Relaxed structures: FePTe3

Sheets with different numbers of (0001) layers were taken from layered FePTe3, stacked as in the bulk. Indices refer to the conventional cell of the ordered crystal (R-3). Each sheet stands free in vacuum, and its atoms and in-plane lattice relaxed.

A sheet of FePTe3 (R-3), 1 layer, relaxed in rev-vdW-DF2 (VASP):
10
Lattice="6.6481 0 0 -3.324 5.7574 0 0 0 15.8726" pbc="T T F"
Te 4.599 0.289 6.426
Te 1.275 1.63 6.426
Te 4.098 3.838 6.426
P 0 3.838 6.853
Fe 0 0 7.936
Fe 3.324 1.919 7.936
P 0 3.838 9.02
Te 2.049 0.289 9.446
Te 5.373 1.63 9.446
Te 2.55 3.838 9.446

A sheet of FePTe3 (R-3), 2 layers, relaxed in rev-vdW-DF2 (VASP) (doubtful):
20
Lattice="6.725 0 0 -3.3625 5.824 0 0 0 21.5865" pbc="T T F"
Te 4.682 0.351 6.386
Te 1.326 1.594 6.386
Te 4.08 3.879 6.386
P 0 3.883 6.644
Fe 0 0 7.914
Fe 3.362 1.941 7.938
P 0 3.883 8.802
Te 2.086 0.258 9.354
Te 5.459 1.678 9.354
Te 2.542 3.888 9.354
Te 1.266 2.205 12.232
Te -2.086 3.625 12.232
Te 0.82 5.818 12.232
P 0 0 12.784
Fe 3.362 1.941 13.649
Fe 0 3.883 13.672
P 0 0 14.943
Te 2.645 0.004 15.201
Te 5.399 2.289 15.201
Te 2.043 3.532 15.201
